Computed properties of PtCu2Al (Cmmm)

PtCu2Al was built from NiCu2Al (Cmmm; itself made from Cu by substitution) by replacing Ni by Pt.

How was it computed?
PBE: plane-wave DFT (GPAW), gave the structure
SevenNet-l3i5: machine-learned potential, relaxed for itself
r2SCAN: meta-GGA DFT (Quantum ESPRESSO), at the PBE geometry

Computing times, on virtual CPUs of a shared server
Method | k-points | One run
PBE (GPAW) | 10×10×15 | 1.9 min on 8 CPUs
r2SCAN (Quantum ESPRESSO) | 10×10×15 | not given
SevenNet-l3i5 | n/a | under 1 s on 1 CPU
One run is the wall time to compute the 4-atom cell from scratch, at fixed geometry with those k-points, plus any analysis of its bands, orbitals and charges, which differs between methods.

The density of states is a broadened average over interpolated bands, and can be 20% or more from the value at the Fermi level itself. The Fermi velocity is from interpolated bands, which at times puts it 10 to 20% too low.

What does the calculation predict?
Property | PBE | SevenNet-l3i5 | r2SCAN
Formation energy (eV/atom) | −0.319 | −0.349 | n/a
Volume per atom (Å³) | 13.71 | 13.60 | n/a
Bulk modulus (GPa) | n/a | 152 | n/a
Density of states at E_F (states/eV per atom) | 0.38 | n/a | 0.35
Mean Fermi velocity (10⁵ m/s) | 6.5 | n/a | 7.2

It has no band gap in PBE, and the states at the Fermi level are mainly Pt d and Cu d.

What is known of its stability?
At 0 K, SevenNet-l3i5 finds it unstable, with imaginary vibration in a supercell of 64 atoms (down to 26i cm⁻¹).

Where are the atoms?
The crystal is orthorhombic, Cmmm (No. 65), with a = 5.183 Å, b = 7.426 Å, c = 2.848 Å. Its sites are Al 2d (0, 0, 1/2); Pt 2c (0, 1/2, 1/2); Cu 4e (1/4, 1/4, 0).